Relaxed structures: Na3InI2Cl4

Biaxial strain was applied to Na3InI2Cl4 in the (001) plane. Positive strain is tensile. Indices refer to the conventional cell of the ordered crystal (P-1). The atoms and the rest of the lattice relaxed, so that the only stress is the imposed one.

Na3InI2Cl4 (P-1), relaxed in HSE06:
{"group": "P-1", "cell": {"a": 7.244, "b": 7.301, "c": 7.368, "alpha": 117.87, "beta": 115.19, "gamma": 90.85}, "sites": [["Cl", "2i", 0.299, 0.7582, 0.1666], ["Cl", "2i", 0.3715, 0.2255, 0.0747], ["I", "2i", 0.1413, 0.2796, 0.5394], ["In", "1e", 0.5, 0.5, 0], ["Na", "1a", 0, 0, 0], ["Na", "2i", 0.3505, 0.8906, 0.6179]]}

Na3InI2Cl4 (P-1), +1% biaxial strain in the (001) plane, relaxed in HSE06:
{"group": "P-1", "cell": {"a": 7.319, "b": 7.362, "c": 7.375, "alpha": 118.09, "beta": 90.91, "gamma": 115.55}, "sites": [["Cl", "2i", 0.3031, 0.1678, 0.758], ["Cl", "2i", 0.3737, 0.0766, 0.2279], ["I", "2i", 0.1381, 0.5382, 0.2784], ["In", "1f", 0.5, 0, 0.5], ["Na", "1a", 0, 0, 0], ["Na", "2i", 0.3509, 0.6203, 0.8933]]}

Na3InI2Cl4 (P-1), +1% biaxial strain in the (001) plane, relaxed in PBEsol:
{"group": "P-1", "cell": {"a": 7.222, "b": 7.257, "c": 7.332, "alpha": 118.41, "beta": 115.42, "gamma": 90.46}, "sites": [["Cl", "2i", 0.298, 0.7619, 0.1668], ["Cl", "2i", 0.3698, 0.2242, 0.0729], ["I", "2i", 0.1392, 0.2781, 0.5368], ["In", "1e", 0.5, 0.5, 0], ["Na", "1a", 0, 0, 0], ["Na", "2i", 0.3505, 0.8893, 0.6178]]}

Na3InI2Cl4 (P-1), +1% biaxial strain in the (001) plane, relaxed in r2SCAN:
{"group": "P-1", "cell": {"a": 7.224, "b": 7.332, "c": 7.351, "alpha": 118.08, "beta": 90.67, "gamma": 115.5}, "sites": [["Cl", "2i", 0.2959, 0.1649, 0.7581], ["Cl", "2i", 0.3723, 0.0766, 0.2267], ["I", "2i", 0.1374, 0.5348, 0.2768], ["In", "1f", 0.5, 0, 0.5], ["Na", "1a", 0, 0, 0], ["Na", "2i", 0.352, 0.6209, 0.8954]]}

Na3InI2Cl4 (P-1), +2% biaxial strain in the (001) plane, relaxed in HSE06 (doubtful: two programs disagree under PBEsol):
{"group": "P-1", "cell": {"a": 7.36, "b": 7.392, "c": 7.448, "alpha": 90.91, "beta": 118.32, "gamma": 115.89}, "sites": [["Cl", "2i", 0.0783, 0.3762, 0.2303], ["Cl", "2i", 0.1693, 0.307, 0.7576], ["I", "2i", 0.4629, 0.8649, 0.7228], ["In", "1g", 0, 0.5, 0.5], ["Na", "1a", 0, 0, 0], ["Na", "2i", 0.3774, 0.6485, 0.1043]]}

Na3InI2Cl4 (P-1), +2% biaxial strain in the (001) plane, relaxed in PBEsol (doubtful: two programs disagree under PBEsol):
{"group": "P-1", "cell": {"a": 7.293, "b": 7.328, "c": 7.329, "alpha": 118.56, "beta": 90.46, "gamma": 115.86}, "sites": [["Cl", "2i", 0.3016, 0.1674, 0.7617], ["Cl", "2i", 0.3721, 0.0752, 0.2271], ["I", "2i", 0.1358, 0.5356, 0.2767], ["In", "1f", 0.5, 0, 0.5], ["Na", "1a", 0, 0, 0], ["Na", "2i", 0.3507, 0.6199, 0.8923]]}

Na3InI2Cl4 (P-1), +2% biaxial strain in the (001) plane, relaxed in r2SCAN (doubtful: two programs disagree under PBEsol):
{"group": "P-1", "cell": {"a": 7.296, "b": 7.33, "c": 7.424, "alpha": 118.3, "beta": 90.67, "gamma": 115.86}, "sites": [["Cl", "2i", 0.2999, 0.1662, 0.7583], ["Cl", "2i", 0.3748, 0.079, 0.2295], ["I", "2i", 0.1342, 0.534, 0.2757], ["In", "1f", 0.5, 0, 0.5], ["Na", "1a", 0, 0, 0], ["Na", "2i", 0.3523, 0.6231, 0.898]]}

Na3InI2Cl4 (P-1), +3% biaxial strain in the (001) plane, relaxed in HSE06 (doubtful: two programs disagree under PBEsol):
{"group": "P-1", "cell": {"a": 7.363, "b": 7.464, "c": 7.521, "alpha": 90.91, "beta": 118.58, "gamma": 116.21}, "sites": [["Cl", "2i", 0.0801, 0.3791, 0.2327], ["Cl", "2i", 0.1711, 0.311, 0.7573], ["I", "2i", 0.4638, 0.8679, 0.7241], ["In", "1g", 0, 0.5, 0.5], ["Na", "1a", 0, 0, 0], ["Na", "2i", 0.375, 0.6476, 0.1021]]}

Na3InI2Cl4 (P-1), +3% biaxial strain in the (001) plane, relaxed in PBEsol (doubtful: two programs disagree under PBEsol):
{"group": "P-1", "cell": {"a": 7.327, "b": 7.365, "c": 7.401, "alpha": 90.46, "beta": 118.72, "gamma": 116.26}, "sites": [["Cl", "2i", 0.0774, 0.3748, 0.2298], ["Cl", "2i", 0.1683, 0.3053, 0.7614], ["I", "2i", 0.4655, 0.8675, 0.7246], ["In", "1g", 0, 0.5, 0.5], ["Na", "1a", 0, 0, 0], ["Na", "2i", 0.378, 0.6487, 0.1048]]}

Na3InI2Cl4 (P-1), +3% biaxial strain in the (001) plane, relaxed in r2SCAN (doubtful: two programs disagree under PBEsol):
{"group": "P-1", "cell": {"a": 7.33, "b": 7.367, "c": 7.497, "alpha": 90.67, "beta": 118.53, "gamma": 116.19}, "sites": [["Cl", "2i", 0.0813, 0.3775, 0.2322], ["Cl", "2i", 0.1678, 0.304, 0.7583], ["I", "2i", 0.4666, 0.8689, 0.7255], ["In", "1g", 0, 0.5, 0.5], ["Na", "1a", 0, 0, 0], ["Na", "2i", 0.3747, 0.6471, 0.0996]]}

Na3InI2Cl4 (P-1), +3% biaxial strain in the (001) plane, other dimensions held, relaxed in HSE06:
{"group": "P-1", "cell": {"a": 7.457, "b": 7.464, "c": 7.521, "alpha": 90.9, "beta": 118.41, "gamma": 115.63}, "sites": [["Cl", "2i", 0.075, 0.377, 0.2293], ["Cl", "2i", 0.1716, 0.311, 0.7567], ["I", "2i", 0.4586, 0.8612, 0.7213], ["In", "1g", 0, 0.5, 0.5], ["Na", "1a", 0, 0, 0], ["Na", "2i", 0.374, 0.6466, 0.1018]]}

Na3InI2Cl4 (P-1), +3% biaxial strain in the (001) plane, other dimensions held, relaxed in PBEsol:
{"group": "P-1", "cell": {"a": 7.365, "b": 7.401, "c": 7.429, "alpha": 118.81, "beta": 115.43, "gamma": 90.46}, "sites": [["Cl", "2i", 0.306, 0.7617, 0.1704], ["Cl", "2i", 0.3727, 0.2262, 0.0718], ["I", "2i", 0.1399, 0.2783, 0.5405], ["In", "1e", 0.5, 0.5, 0], ["Na", "1a", 0, 0, 0], ["Na", "2i", 0.3526, 0.8939, 0.623]]}

Na3InI2Cl4 (P-1), +3% biaxial strain in the (001) plane, other dimensions held, relaxed in r2SCAN:
{"group": "P-1", "cell": {"a": 7.367, "b": 7.429, "c": 7.496, "alpha": 118.44, "beta": 90.67, "gamma": 115.57}, "sites": [["Cl", "2i", 0.3042, 0.1686, 0.7579], ["Cl", "2i", 0.3753, 0.0756, 0.2287], ["I", "2i", 0.1378, 0.5382, 0.2769], ["In", "1f", 0.5, 0, 0.5], ["Na", "1a", 0, 0, 0], ["Na", "2i", 0.354, 0.6256, 0.8992]]}
